Cubic Ta2VFe from first principles

The starting structure is a calculated one from the Alexandria database (agm001100311).

Structure relaxed by r2SCAN in our DFT code. Also run on that structure: MS0 (VASP). Relaxed separately: PBEsol (our DFT code) and the machine-learned potential MACE-MPA-0.

Computing times, on virtual CPUs of a shared AMD EPYC server
Method | k-points | One run
r2SCAN (our DFT code) | 11×11×11 | 20 s on 1 CPU
r2SCAN (VASP) | 11×11×11 | not given
PBEsol (our DFT code) | 11×11×11 | 15 s on 1 CPU
MS0 (VASP) | 11×11×11 | not given
r2SCAN (our DFT code, second run) | 11×11×11 | 13 s on 1 CPU
HSE06 (our DFT code) | 10×10×10 | 31 s on 6 CPUs
HISS (our DFT code) | 10×10×10 | 29 s on 6 CPUs
MACE-MPA-0 | n/a | under 1 s on 1 CPU
PBEsol+DMFT (w2dynamics) | 10×10×10 | not given
One run is the wall time to compute the 4-atom cell from scratch, at fixed geometry with those k-points, plus any analysis of its bands, orbitals and charges, which differs between methods. DMFT's k-points and times are for primitive cells, which can have fewer atoms, and one run covers its bands and all the iterations of its loop.

The properties listed below are for a state with no moment on Fe. The Fermi velocity is from interpolated bands, which at times puts it 10 to 20% too low. MS0 is the first meta-GGA “made simple”. The density of states is a broadened average over interpolated bands, and can be 20% or more from the value at the Fermi level itself.

The crystal is cubic (Fm-3m). Its primitive cell in extended XYZ format, in Å:
4
Lattice="0 3.0799 3.0799 3.0799 0 3.0799 3.0799 3.0799 0" pbc="T T T"
V 0 0 0
Fe 3.08 3.08 3.08
Ta 1.54 1.54 1.54
Ta 4.62 4.62 4.62

Property | Method and value
Formation energy (eV/atom) | r2SCAN gives 0.020, PBEsol gives −0.115, MACE-MPA-0 gives −0.062
Volume per atom (Å³) | r2SCAN gives 14.61, PBEsol gives 14.34, MACE-MPA-0 gives 15.08
Bulk modulus (GPa) | PBEsol gives 230, MACE-MPA-0 gives 222
Density of states at E_F (states/eV per atom) | r2SCAN gives 0.92, PBEsol gives 0.84, MS0 gives 1.02
Shear modulus (GPa) | PBEsol gives 79, MACE-MPA-0 gives 69
Debye temperature from elasticity (K) | PBEsol gives 333, MACE-MPA-0 gives 313
Highest phonon at Γ (cm⁻¹) | PBEsol gives 278, MACE-MPA-0 gives 223
Mean Fermi velocity (10⁵ m/s) | r2SCAN gives 2.9, PBEsol gives 3.1, MS0 gives 2.9

It has no band gap in r2SCAN, and the states at the Fermi level are mainly V d and Fe d. It has none in HSE06 or HISS either. Dynamical mean-field theory (PBEsol+DMFT in w2dynamics; U = 6.6 eV and J = 0.82 eV on Fe d; U = 4.9 eV and J = 0.64 eV on V d) describes the paramagnet at 600 K. Such results depend on U and J. The paramagnet is a Fermi liquid. It has a mass enhancement of 1.3 and no large unscreened d moment.

At 0 K, PBEsol finds no imaginary vibration at the zone centre.